Relaxed structures: Si2N2O

A uniaxial stress strained Si2N2O along [001]. Positive strain is tensile. The atoms and the rest of the lattice relaxed, so that the only stress is the imposed one.

Si2N2O (Cmc21), -0.5% uniaxial strain along [001], relaxed in r2SCAN (VASP):
{"group": "Cmc2_1", "cell": {"a": 8.894, "b": 5.504, "c": 4.832}, "sites": [["N", "8b", 0.2179, 0.1243, 0.8458], ["O", "4a", 0, 0.2112, 0.4473], ["Si", "8b", 0.1766, 0.151, 0.5]]}

Si2N2O (Cmc21), -0.5% uniaxial strain along [001], relaxed in PBEsol (VASP):
{"group": "Cmc2_1", "cell": {"a": 8.937, "b": 5.524, "c": 4.843}, "sites": [["N", "8b", 0.2179, 0.1241, 0.8463], ["O", "4a", 0, 0.2122, 0.4461], ["Si", "8b", 0.1764, 0.1511, 0.5001]]}

Si2N2O (Cmc21), -1% uniaxial strain along [001], relaxed in r2SCAN (VASP):
{"group": "Cmc2_1", "cell": {"a": 8.9, "b": 5.506, "c": 4.807}, "sites": [["N", "8b", 0.2173, 0.1245, 0.8469], ["O", "4a", 0, 0.2124, 0.4453], ["Si", "8b", 0.1763, 0.1513, 0.4999]]}

Si2N2O (Cmc21), -1.5% uniaxial strain along [001], relaxed in r2SCAN (VASP):
{"group": "Cmc2_1", "cell": {"a": 8.906, "b": 5.509, "c": 4.783}, "sites": [["N", "8b", 0.2167, 0.1248, 0.848], ["O", "4a", 0, 0.2135, 0.4434], ["Si", "8b", 0.1759, 0.1517, 0.4997]]}

Si2N2O (Cmc21), -1.5% uniaxial strain along [001], relaxed in PBEsol (VASP):
{"group": "Cmc2_1", "cell": {"a": 8.949, "b": 5.529, "c": 4.795}, "sites": [["N", "8b", 0.2166, 0.1247, 0.8486], ["O", "4a", 0, 0.2144, 0.4421], ["Si", "8b", 0.1757, 0.1519, 0.4998]]}

Si2N2O (Cmc21), -1.5% uniaxial strain along [001], other dimensions held, relaxed in r2SCAN (VASP):
{"group": "Cmc2_1", "cell": {"a": 8.888, "b": 5.502, "c": 4.783}, "sites": [["N", "8b", 0.2162, 0.1249, 0.8482], ["O", "4a", 0, 0.215, 0.4428], ["Si", "8b", 0.1759, 0.1519, 0.4998]]}

Si2N2O (Cmc21), -1.5% uniaxial strain along [001], other dimensions held, relaxed in PBEsol (VASP):
{"group": "Cmc2_1", "cell": {"a": 8.931, "b": 5.521, "c": 4.795}, "sites": [["N", "8b", 0.216, 0.1249, 0.8488], ["O", "4a", 0, 0.2164, 0.4413], ["Si", "8b", 0.1757, 0.1521, 0.5]]}
